Relaxed structures: MnRhCoSi

Biaxial strain was applied to MnRhCoSi in the (001) plane. Positive strain is tensile. The atoms and the rest of the lattice relaxed, so that the only stress is the imposed one.

MnRhCoSi (F-43m), -1% biaxial strain in the (001) plane, spin-polarized, relaxed in PBEsol (VASP):
{"group": "I-4m2", "cell": {"a": 4.033, "c": 5.834}, "sites": [["Co", "2d", 0, 0.5, 0.75], ["Mn", "2a", 0, 0, 0], ["Rh", "2c", 0, 0.5, 0.25], ["Si", "2b", 0, 0, 0.5]]}

MnRhCoSi (F-43m), -1% biaxial strain in the (001) plane, spin-polarized, relaxed in r2SCAN (our DFT code):
{"group": "I-4m2", "cell": {"a": 4.057, "c": 5.864}, "sites": [["Co", "2d", 0, 0.5, 0.75], ["Mn", "2a", 0, 0, 0], ["Rh", "2c", 0, 0.5, 0.25], ["Si", "2b", 0, 0, 0.5]]}

MnRhCoSi (F-43m), -2% biaxial strain in the (001) plane, spin-polarized, relaxed in PBEsol (VASP):
{"group": "I-4m2", "cell": {"a": 3.992, "c": 5.911}, "sites": [["Co", "2d", 0, 0.5, 0.75], ["Mn", "2a", 0, 0, 0], ["Rh", "2c", 0, 0.5, 0.25], ["Si", "2b", 0, 0, 0.5]]}

MnRhCoSi (F-43m), -2% biaxial strain in the (001) plane, spin-polarized, relaxed in r2SCAN (our DFT code):
{"group": "I-4m2", "cell": {"a": 4.016, "c": 5.936}, "sites": [["Co", "2d", 0, 0.5, 0.75], ["Mn", "2a", 0, 0, 0], ["Rh", "2c", 0, 0.5, 0.25], ["Si", "2b", 0, 0, 0.5]]}

MnRhCoSi (F-43m), -3% biaxial strain in the (001) plane, spin-polarized, relaxed in PBEsol (VASP):
{"group": "I-4m2", "cell": {"a": 3.951, "c": 6.037}, "sites": [["Co", "2d", 0, 0.5, 0.75], ["Mn", "2a", 0, 0, 0], ["Rh", "2c", 0, 0.5, 0.25], ["Si", "2b", 0, 0, 0.5]]}

MnRhCoSi (F-43m), -3% biaxial strain in the (001) plane, spin-polarized, relaxed in r2SCAN (our DFT code):
{"group": "I-4m2", "cell": {"a": 3.975, "c": 6.015}, "sites": [["Co", "2d", 0, 0.5, 0.75], ["Mn", "2a", 0, 0, 0], ["Rh", "2c", 0, 0.5, 0.25], ["Si", "2b", 0, 0, 0.5]]}

MnRhCoSi (F-43m), -3% biaxial strain in the (001) plane, other dimensions held, spin-polarized, relaxed in PBEsol (VASP):
{"group": "I-4m2", "cell": {"a": 3.951, "c": 5.761}, "sites": [["Co", "2d", 0, 0.5, 0.75], ["Mn", "2a", 0, 0, 0], ["Rh", "2c", 0, 0.5, 0.25], ["Si", "2b", 0, 0, 0.5]]}

MnRhCoSi (F-43m), -3% biaxial strain in the (001) plane, other dimensions held, spin-polarized, relaxed in r2SCAN (our DFT code):
{"group": "I-4m2", "cell": {"a": 3.975, "c": 5.796}, "sites": [["Co", "2d", 0, 0.5, 0.75], ["Mn", "2a", 0, 0, 0], ["Rh", "2c", 0, 0.5, 0.25], ["Si", "2b", 0, 0, 0.5]]}
